Computed properties of VGaF3 (Pm-3m)

VGaF3 was derived from VInF3 (Pm-3m) by replacing In by Ga.

The geometry is from HSE06 (our DFT code, 420 eV cutoff) under symmetry constraints. Values from r2SCAN (our DFT code), the machine-learned potential SevenNet-0 and PBEsol (our DFT code) follow a separate relaxation.

Computing times, on virtual CPUs of a shared AMD EPYC server
Method | k-points | One run
HSE06 (our DFT code) | 6×6×6 | 23 s on 8 CPUs
PBEsol (our DFT code) | 6×6×6 | 15 s on 1 CPU
r2SCAN (our DFT code) | 6×6×6 | 26 s on 1 CPU
TPSSh (VASP) | 3×3×3 | not given
SevenNet-0 | n/a | 1.3 s on 1 CPU
PBEsol+DMFT (w2dynamics) | 16×16×16 | not given
One run is the wall time to compute the 10-atom cell from scratch, at fixed geometry with those k-points, plus any analysis of its bands, orbitals and charges, which differs between methods. Semilocal runs correct the energies, forces and stresses of TPSSh (VASP) for a coarse k-mesh, and a single run's time leaves them out. DMFT's k-points and times are for primitive cells, which can have fewer atoms, and one run covers its bands and all the iterations of its loop.

A machine-learned potential finds that this structure, once disturbed, distorts and gains at least 12 meV per atom. Bulk VGaF3 was computed with one antiparallel order, which can lower its symmetry. At its relaxed geometry under PBEsol, the parallel order ends about 45 meV per magnetic atom higher, and no other order was tried.

The crystal is cubic (Pm-3m). Its 10-atom cell in extended XYZ format, in Å:
10
Lattice="0 3.3848 4.7869 2.9314 -1.6924 4.7869 2.9314 5.0772 0" pbc="T T T"
F 1.466 4.231 2.393
F 1.466 -0.846 2.393
F 0 1.692 2.393
F 1.466 0.846 4.787
F 1.466 2.539 0
F 2.931 3.385 4.787
V 2.931 5.077 3.59
V 2.931 1.692 5.984
Ga 0 0 0
Ga 2.931 1.692 2.393

V has 6 F at 2.07 Å.

Property | HSE06 | r2SCAN | SevenNet-0 | PBEsol
Band gap (eV) | 1.85 | 0.38 | n/a | 0.00
Formation energy (eV/atom) | −2.516 | −2.412 | n/a | −1.994
Volume per atom (Å³) | 14.25 | 13.95 | 14.92 | 13.50
Harmonic-mean electron mass (m_e) | n/a | 0.497 | n/a | n/a

Dynamical mean-field theory (PBEsol+DMFT in w2dynamics; U = 5.8 eV and J = 0.64 eV on V d; a static U of 12 eV on F p) describes the paramagnet at 600 K. Such results depend on U and J, and a gap is typically 0.6 eV off. The paramagnet is an insulator, whose states are 94% V d just below the gap and 1% just above. It has a gap of about 2.6 eV and unscreened d moments of up to 2.9 μB.

At 0 K, HSE06 finds it unstable, with imaginary vibration at the zone centre (down to 68i cm⁻¹).